Relaxed structures: Zn7Se6Te

One point defect at a time was put into Zn7Se6Te: Se vacancy (site 1 of 3); Se vacancy (site 2 of 3); Se vacancy (site 3 of 3). The perfect cell has 28 atoms. Its lattice was held, and the atoms relaxed.

Zn7Se6Te (Imm2), relaxed in PBEsol:
{"group": "Imm2", "cell": {"a": 4.032, "b": 28.211, "c": 5.684}, "sites": [["Se", "4d", 0, 0.1458, 0.75], ["Se", "4d", 0, 0.2856, 0.7511], ["Se", "4d", 0, 0.4255, 0.7489], ["Te", "2a", 0, 0, 0.7504], ["Zn", "2b", 0, 0.5, 0.9688], ["Zn", "4d", 0, 0.0766, 0.0054], ["Zn", "4d", 0, 0.2157, 0.0047], ["Zn", "4d", 0, 0.3559, 0.0053]]}

A neutral Se vacancy (site 1 of 3) in Zn7Se6Te (Imm2), 28-atom cell, relaxed in PBEsol:
27
Lattice="-4.0319 0 -5.6843 -4.0319 0 5.6843 2.0159 14.1056 2.8421" pbc="T T T"
Zn -2.257 4.055 -2.977
Zn -1.988 8.043 -2.77
Zn -2.01 12.104 -2.815
Se -4.032 8.058 -1.38
Se -4.035 4.102 -1.336
Zn 0.004 9.891 0.039
Zn -4.029 2.114 0.109
Zn -4.029 6.11 0.099
Zn -4.033 10.055 0.059
Se -6.107 2.087 1.377
Se -1.95 2.111 1.37
Se -1.977 6.028 1.42
Se -6.085 6.06 1.421
Te -2.017 14.088 1.449
Se -6.049 10.049 1.469
Se -2.016 9.95 1.457
Zn -2.044 0.032 2.708
Zn -1.815 4.049 2.746
Zn -2.043 7.983 2.922
Zn -2.019 11.922 2.904
Te -4.032 0.293 4.336
Se -4.034 7.798 4.347
Se -4.034 11.952 4.3
Se 0.003 12.04 4.286
Zn -4.018 2.875 5.462
Zn -4.022 5.436 5.5
Zn -4.002 14.08 5.552

A neutral Se vacancy (site 2 of 3) in Zn7Se6Te (Imm2), 28-atom cell, relaxed in PBEsol:
27
Lattice="-4.0319 0 -5.6843 -4.0319 0 5.6843 2.0159 14.1056 2.8421" pbc="T T T"
Se -4.048 4.1 -1.454
Se -4.018 8.093 -1.407
Zn -4.471 2.112 -0.208
Zn -4.046 6.098 0.04
Zn -3.997 10.186 -0.021
Zn -0.406 2.042 0.427
Se -2.024 5.846 1.438
Se -6.004 10.044 1.425
Se -1.995 9.951 1.428
Te -2.014 14.062 1.36
Se -6.151 2.072 1.481
Se -6.049 6.023 1.457
Zn -1.845 0.773 2.403
Zn -1.982 3.659 2.721
Zn -6.023 12.042 2.846
Zn -5.968 4.041 2.929
Zn -2.002 7.914 2.852
Zn -6.024 8.041 2.863
Zn -1.958 11.906 2.919
Te -3.863 0.167 4.267
Se -4.011 7.99 4.287
Se -3.999 12 4.274
Se 0.045 12.261 4.281
Se -4.005 3.896 4.358
Zn -3.902 14.079 5.587
Zn -4.024 5.967 5.684
Zn -3.997 10.013 5.719

A neutral Se vacancy (site 3 of 3) in Zn7Se6Te (Imm2), 28-atom cell, relaxed in PBEsol:
27
Lattice="-4.0319 0 -5.6843 -4.0319 0 5.6843 2.0159 14.1056 2.8421" pbc="T T T"
Zn -2.265 8.022 -2.993
Zn -1.986 4.052 -2.771
Zn -1.985 11.968 -2.766
Se -4.032 4.106 -1.392
Se -4.033 8.059 -1.338
Zn 0.011 2.322 0.045
Zn -4.041 2.147 0.067
Zn -4.029 6.049 0.095
Zn -4.029 10.078 0.099
Se -2.012 2.142 1.447
Se -6.095 6.034 1.399
Se -1.964 6.054 1.395
Se -6.092 10.014 1.401
Se -1.968 9.988 1.398
Se -6.053 2.048 1.469
Te -2.015 14.07 1.459
Zn -2.02 0.024 2.697
Zn -1.795 8.019 2.721
Zn -2.045 4.102 2.921
Zn -2.046 11.913 2.927
Te -4.034 0.062 4.316
Se -4.033 4.372 4.33
Se -4.034 11.737 4.336
Se -0.001 12.014 4.288
Zn -4.023 6.754 5.475
Zn -4.024 9.334 5.493
Zn -4.026 13.938 5.528
